Crystal record: Au3Ag5 (I-4m2)

The starting structure is a calculated one from the Alexandria database (agm003290358).

How was it computed?
Our DFT code relaxed the cell in r2SCAN, with our DFT code's soft PAW datasets, plane waves to 500 eV, Gaussian smearing of 0.1 eV. A copy was also relaxed with PBEsol (our DFT code) and the machine-learned potential SevenNet-0.

Computing times, on virtual CPUs of a shared AMD EPYC server
Method | k-points | One run
r2SCAN (our DFT code) | 9×9×9 | 2.1 min on 1 CPU
r2SCAN (VASP) | 9×9×9 | not given
PBEsol (our DFT code) | 9×9×9 | 82 s on 1 CPU
HSE06 (our DFT code) | 9×9×9 | 73 s on 16 CPUs
HISS (our DFT code) | 9×9×9 | 75 s on 16 CPUs
SevenNet-0 | n/a | under 1 s on 1 CPU
One run is the wall time to compute the 8-atom cell from scratch, at fixed geometry with those k-points, plus any analysis of its bands, orbitals and charges, which differs between methods.

The density of states is a broadened average over interpolated bands, and can be 20% or more from the value at the Fermi level itself.

Where are the atoms?
data_Au3Ag5
_symmetry_space_group_name_H-M 'I-4m2'
_symmetry_Int_Tables_number 119
_cell_length_a 4.118
_cell_length_b 4.118
_cell_length_c 16.365
_cell_angle_alpha 90
_cell_angle_beta 90
_cell_angle_gamma 90
loop_
_atom_site_label
_atom_site_fract_x
_atom_site_fract_y
_atom_site_fract_z
Ag1 0 0 0
Ag2 0 0 0.2502
Ag3 0 0.5 0.1249
Au1 0 0 0.5
Au2 0.5 0 0.1257

What does the calculation predict?
Property | Method and value
Formation energy (eV/atom) | r2SCAN gives −0.071, PBEsol gives −0.054, SevenNet-0 gives −0.051
Volume per atom (Å³) | r2SCAN gives 17.35, PBEsol gives 16.75, SevenNet-0 gives 18.09
Bulk modulus (GPa) | PBEsol gives 139, SevenNet-0 gives 101
Density of states at E_F (states/eV per atom) | r2SCAN gives 0.23, PBEsol gives 0.24
Shear modulus (GPa) | PBEsol gives 36, SevenNet-0 gives 13
Debye temperature from elasticity (K) | PBEsol gives 210, SevenNet-0 gives 128
Highest phonon at Γ (cm⁻¹) | PBEsol gives 171, SevenNet-0 gives 133

It has no band gap in r2SCAN. It has none in HSE06 or HISS either.

What is known of its stability?
At 0 K, PBEsol finds no imaginary vibration at the zone centre.